Relaxed structures: MgScSe2

One point defect at a time was put into MgScSe2: Se vacancy (next to 6 Mg); Sc interstitial; Se interstitial. The perfect cell has 36 atoms. Its lattice was held, and the atoms relaxed.

A neutral Se vacancy (next to 6 Mg) in MgScSe2 (P-3m1), 36-atom cell, relaxed in r2SCAN:
{"group": "P31m", "cell": {"a": 6.677, "c": 19.062}, "sites": [["Mg", "1a", 0, 0, 0.8354], ["Mg", "2b", "1/3", "2/3", 0.8357], ["Mg", "3c", 0, 0.3135, 0.1622], ["Mg", "3c", 0, 0.6787, 0.0031], ["Sc", "1a", 0, 0, 0.3378], ["Sc", "2b", "1/3", "2/3", 0.3368], ["Sc", "3c", 0, 0.3334, 0.6617], ["Sc", "3c", 0, 0.6674, 0.4996], ["Se", "1a", 0, 0, 0.5825], ["Se", "2b", "1/3", "2/3", 0.0831], ["Se", "2b", "1/3", "2/3", 0.5823], ["Se", "3c", 0, 0.3326, 0.9192], ["Se", "3c", 0, 0.3341, 0.4167], ["Se", "3c", 0, 0.6662, 0.752], ["Se", "3c", 0, 0.6667, 0.2471]]}

A neutral Se vacancy (next to 6 Mg) in MgScSe2 (P-3m1), 36-atom cell, relaxed in PBEsol:
{"group": "P31m", "cell": {"a": 6.618, "c": 18.928}, "sites": [["Mg", "1a", 0, 0, 0.835], ["Mg", "2b", "1/3", "2/3", 0.8348], ["Mg", "3c", 0, 0.3102, 0.1625], ["Mg", "3c", 0, 0.6809, 0.0035], ["Sc", "1a", 0, 0, 0.3387], ["Sc", "2b", "1/3", "2/3", 0.3381], ["Sc", "3c", 0, 0.3335, 0.6606], ["Sc", "3c", 0, 0.6671, 0.4997], ["Se", "1a", 0, 0, 0.5817], ["Se", "2b", "1/3", "2/3", 0.0838], ["Se", "2b", "1/3", "2/3", 0.5815], ["Se", "3c", 0, 0.3337, 0.4175], ["Se", "3c", 0, 0.3339, 0.9186], ["Se", "3c", 0, 0.665, 0.2491], ["Se", "3c", 0, 0.6665, 0.75]]}

A neutral Sc interstitial in MgScSe2 (P-3m1), 36-atom cell, relaxed in r2SCAN:
{"group": "P31m", "cell": {"a": 6.677, "c": 19.062}, "sites": [["Mg", "1a", 0, 0, 0.1702], ["Mg", "2b", "1/3", "2/3", 0.1714], ["Mg", "3c", 0, 0.3287, 0.0121], ["Mg", "3c", 0, 0.5594, 0.8438], ["Sc", "1a", 0, 0, 0.6476], ["Sc", "1a", 0, 0, 0.8067], ["Sc", "2b", "1/3", "2/3", 0.6479], ["Sc", "3c", 0, 0.3309, 0.4905], ["Sc", "3c", 0, 0.6704, 0.3377], ["Se", "1a", 0, 0, 0.4132], ["Se", "1a", 0, 0, 0.9396], ["Se", "2b", "1/3", "2/3", 0.4125], ["Se", "2b", "1/3", "2/3", 0.9332], ["Se", "3c", 0, 0.3333, 0.2518], ["Se", "3c", 0, 0.3337, 0.7327], ["Se", "3c", 0, 0.6631, 0.0933], ["Se", "3c", 0, 0.6645, 0.5709]]}

A neutral Sc interstitial in MgScSe2 (P-3m1), 36-atom cell, relaxed in PBEsol:
{"group": "P31m", "cell": {"a": 6.618, "c": 18.928}, "sites": [["Mg", "1a", 0, 0, 0.1714], ["Mg", "2b", "1/3", "2/3", 0.1724], ["Mg", "3c", 0, 0.3285, 0.0124], ["Mg", "3c", 0, 0.5639, 0.8431], ["Sc", "1a", 0, 0, 0.6461], ["Sc", "1a", 0, 0, 0.8042], ["Sc", "2b", "1/3", "2/3", 0.6461], ["Sc", "3c", 0, 0.3321, 0.491], ["Sc", "3c", 0, 0.669, 0.3386], ["Se", "1a", 0, 0, 0.414], ["Se", "1a", 0, 0, 0.9367], ["Se", "2b", "1/3", "2/3", 0.4134], ["Se", "2b", "1/3", "2/3", 0.9338], ["Se", "3c", 0, 0.3333, 0.2533], ["Se", "3c", 0, 0.3345, 0.7314], ["Se", "3c", 0, 0.6637, 0.0937], ["Se", "3c", 0, 0.665, 0.5704]]}

A neutral Se interstitial in MgScSe2 (P-3m1), 36-atom cell, relaxed in r2SCAN:
37
Lattice="5.7826 -3.3386 0 -5.7826 -3.3386 0 0 0 -19.0624" pbc="T T T"
Se 3.843 -2.232 -18.048
Se 1.798 -5.6 -17.527
Se -0.096 -2.319 -17.527
Mg -0.419 -4.693 -16.102
Mg -2.01 -1.39 -16.053
Mg 1.646 -1.044 -16.053
Se 3.248 -2.576 -14.988
Se 0.821 -3.977 -13.961
Se -2.139 -2.864 -13.949
Se 0.305 -0.42 -13.949
Sc -1.373 -5.243 -12.885
Sc -3.949 -2.327 -12.268
Sc -0.135 -2.256 -12.268
Se 3.781 -4.311 -10.912
Se 2.011 -1.246 -10.912
Se -0.047 -4.478 -10.719
Sc -1.997 -3.297 -9.274
Sc 0.001 -0.08 -9.274
Sc 1.882 -3.364 -9.237
Se 1.883 -5.589 -7.804
Se -0.044 -2.251 -7.804
Se 3.843 -2.232 -7.824
Sc -0.01 -4.457 -6.394
Sc -1.968 -1.14 -6.408
Sc 1.883 -1.134 -6.408
Se -1.972 -3.377 -4.739
Se 5.726 -3.357 -4.739
Se 1.914 -3.346 -4.741
Mg 1.879 -5.59 -3.232
Mg -0.047 -2.254 -3.232
Mg 3.817 -2.247 -3.165
Se 0.008 -4.446 -1.726
Se -1.993 -1.186 -1.703
Se 1.831 -1.132 -1.703
Mg -1.999 -3.34 -0.186
Mg -0.038 -0.06 -0.186
Mg 1.846 -3.385 -0.116

A neutral Se interstitial in MgScSe2 (P-3m1), 36-atom cell, relaxed in PBEsol:
37
Lattice="5.7314 -3.309 0 -5.7314 -3.309 0 0 0 -18.9281" pbc="T T T"
Se 3.796 -2.22 -17.853
Se 1.782 -5.517 -17.412
Se -0.066 -2.315 -17.412
Mg -1.943 -1.346 -15.962
Mg 1.683 -1.008 -15.962
Mg -0.438 -4.664 -15.903
Se 3.154 -2.59 -14.796
Se -2.126 -2.857 -13.867
Se 0.283 -0.411 -13.867
Se 0.825 -3.935 -13.818
Sc -1.379 -5.208 -12.736
Sc -3.912 -2.333 -12.165
Sc -0.157 -2.22 -12.165
Se 3.728 -4.244 -10.849
Se 2.009 -1.266 -10.849
Se -0.037 -4.432 -10.626
Sc 1.866 -3.334 -9.17
Sc -1.986 -3.248 -9.241
Sc 0.014 -0.095 -9.241
Se -1.908 -5.513 -7.802
Se -3.869 -2.238 -7.762
Se -0.052 -2.231 -7.762
Sc -0.01 -4.417 -6.363
Sc 3.774 -4.429 -6.384
Sc 1.872 -1.134 -6.384
Se -1.956 -3.344 -4.738
Se 1.898 -3.315 -4.731
Se 5.678 -3.33 -4.738
Mg 1.861 -5.542 -3.22
Mg -0.049 -2.234 -3.22
Mg 3.787 -2.225 -3.159
Se -0.007 -4.415 -1.714
Se -1.971 -1.163 -1.693
Se 1.827 -1.124 -1.693
Mg -1.983 -3.301 -0.158
Mg -0.03 -0.066 -0.158
Mg 1.828 -3.356 -0.129
